Computed properties of AlGa3Bi4S8 (P-1)

This crystal was built from AlBiS2 (C2/c) by replacing 75% of the Al by Ga in an ordered pattern.

How was it computed?
PBEsol: plane-wave DFT (VASP), gave the structure
MACE-MPA-0: machine-learned potential, relaxed for itself

Computing times, on virtual CPUs of a shared Intel Xeon server
Method | k-points | One run
PBEsol (VASP) | 6×5×4 | 3.8 min on 8 CPUs
r2SCAN (VASP) | 6×5×4 | 6 min on 12 CPUs
MACE-MPA-0 | n/a | under 1 s on 1 CPU
One run is the wall time to compute the 16-atom cell from scratch, at fixed geometry with those k-points, plus any analysis of its bands, orbitals and charges, which differs between methods.

In a related crystal, the density of states within 0.4 eV of E_F still moved on a denser k-mesh. The formation energy's elemental references include the S8 molecule. The density of states is a broadened average over interpolated bands, and can be 20% or more from the value at the Fermi level itself.

What does the calculation predict?
Formation energy (eV/atom): PBEsol gives −0.551, MACE-MPA-0 gives −0.511
Volume per atom (Å³): PBEsol gives 22.06, MACE-MPA-0 gives 23.08
Bulk modulus (GPa): MACE-MPA-0 gives 74
Density of states within 0.4 eV of E_F (states/eV per atom): PBEsol gives 0.12

It has no band gap in PBEsol, and the states at the Fermi level are mainly Bi p.

What is known of its stability?
At 0 K, MACE-MPA-0 finds no imaginary vibration at the zone centre.

Where are the atoms?
Triclinic, P-1 (No. 2), with a = 7.022 Å, b = 7.068 Å, c = 8.423 Å, α = 91.0°, β = 101.6°, γ = 119.6°
Ga 1b (0, 0, 1/2), 1f (1/2, 0, 1/2), 1h (1/2, 1/2, 1/2)
Al 1g (0, 1/2, 1/2)
S 2i (0.114, 0.306, 0.338), 2i (0.620, 0.305, 0.338), 2i (0.391, 0.197, 0.663), 2i (0.107, 0.799, 0.338)
Bi 2i (0.024, 0.250, 0.000), 2i (0.528, 0.252, 0.000)